Relaxed structures: ZrTiN2

The amount of Hf in ZrTiN2 was varied, by putting it in place of one Zr atom (site 3 of 3) in cells of 32 and 16 atoms. In each cell the atoms and the lattice relaxed.

Hf substituting for Zr (site 3 of 3) in ZrTiN2 (P2/m), 12.5% Hf, relaxed in PBEsol:
{"group": "C2/m", "cell": {"a": 10.752, "b": 6.218, "c": 10.732, "beta": 109.5}, "sites": [["Hf", "2b", 0, 0.5, 0], ["N", "4i", 0.1245, 0.5, 0.8689], ["N", "4i", 0.1261, 0, 0.8671], ["N", "4i", 0.1327, 0.5, 0.3846], ["N", "4i", 0.1329, 0, 0.3847], ["N", "8j", 0.1272, 0.2502, 0.6179], ["N", "8j", 0.1306, 0.2531, 0.1342], ["Ti", "2c", 0, 0, 0.5], ["Ti", "2d", 0, 0.5, 0.5], ["Ti", "4f", 0.25, 0.25, 0.5], ["Ti", "4i", 0.2465, 0, 0.7413], ["Ti", "4i", 0.2471, 0.5, 0.742], ["Zr", "2a", 0, 0, 0], ["Zr", "4e", 0.25, 0.25, 0], ["Zr", "8j", 0.0029, 0.2498, 0.2596]]}

Hf substituting for Zr (site 3 of 3) in ZrTiN2 (P2/m), 25% Hf, relaxed in PBEsol:
16
Lattice="0 -3.1046 0 -0.9273 0 -5.2895 10.2817 0 0.0004" pbc="T T T"
N 0.531 0 -4.654
N 5.553 -1.552 -4.567
Zr 1.97 -1.552 -3.988
Ti 6.936 0 -3.962
N 8.34 -1.552 -3.309
N 3.38 0 -3.272
Ti 4.677 -1.552 -2.645
Hf -0.464 0 -2.645
N 1.015 -1.552 -1.981
N 5.974 0 -2.017
Zr 7.384 -1.552 -1.301
Ti 2.419 0 -1.327
N 3.801 -1.552 -0.722
N 8.823 0 -0.636
Zr 0 -1.552 0
Ti 5.141 0 0
